Relaxed structures: Ba2Hf2O5S

A uniaxial stress strained Ba2Hf2O5S along [110]. Positive strain is tensile. Indices refer to the conventional cell of the ordered crystal (I4/mmm). On the cubic axes of the simpler crystal in which O and S aren't told apart, [110] is of the type <100>. The atoms and the rest of the lattice relaxed, so that the only stress is the imposed one.

Ba2Hf2O5S (I4/mmm), -0.75% uniaxial strain along [110], relaxed in PBE (VASP):
{"group": "Fmmm", "cell": {"a": 8.357, "b": 8.442, "c": 9.278}, "sites": [["Ba", "8e", 0.25, 0.25, 0], ["Hf", "8i", 0, 0, 0.2299], ["O", "4a", 0, 0, 0], ["O", "8c", 0, 0.25, 0.25], ["O", "8d", 0.25, 0, 0.25], ["S", "4b", 0, 0, 0.5]]}

Ba2Hf2O5S (I4/mmm), -1.5% uniaxial strain along [110], relaxed in PBE (VASP):
{"group": "Fmmm", "cell": {"a": 8.294, "b": 8.464, "c": 9.289}, "sites": [["Ba", "8e", 0.25, 0.25, 0], ["Hf", "8i", 0, 0, 0.2298], ["O", "4a", 0, 0, 0], ["O", "8c", 0, 0.25, 0.25], ["O", "8d", 0.25, 0, 0.25], ["S", "4b", 0, 0, 0.5]]}

Ba2Hf2O5S (I4/mmm), -2.25% uniaxial strain along [110], relaxed in PBE (VASP):
{"group": "Fmmm", "cell": {"a": 8.231, "b": 8.487, "c": 9.3}, "sites": [["Ba", "8e", 0.25, 0.25, 0], ["Hf", "8i", 0, 0, 0.2297], ["O", "4a", 0, 0, 0], ["O", "8c", 0, 0.25, 0.25], ["O", "8d", 0.25, 0, 0.25], ["S", "4b", 0, 0, 0.5]]}

Ba2Hf2O5S (I4/mmm), -2.25% uniaxial strain along [110], other dimensions held, relaxed in PBE (VASP):
{"group": "Fmmm", "cell": {"a": 8.231, "b": 8.42, "c": 9.267}, "sites": [["Ba", "8e", 0.25, 0.25, 0], ["Hf", "8i", 0, 0, 0.2296], ["O", "4a", 0, 0, 0], ["O", "8c", 0, 0.25, 0.25], ["O", "8d", 0.25, 0, 0.25], ["S", "4b", 0, 0, 0.5]]}
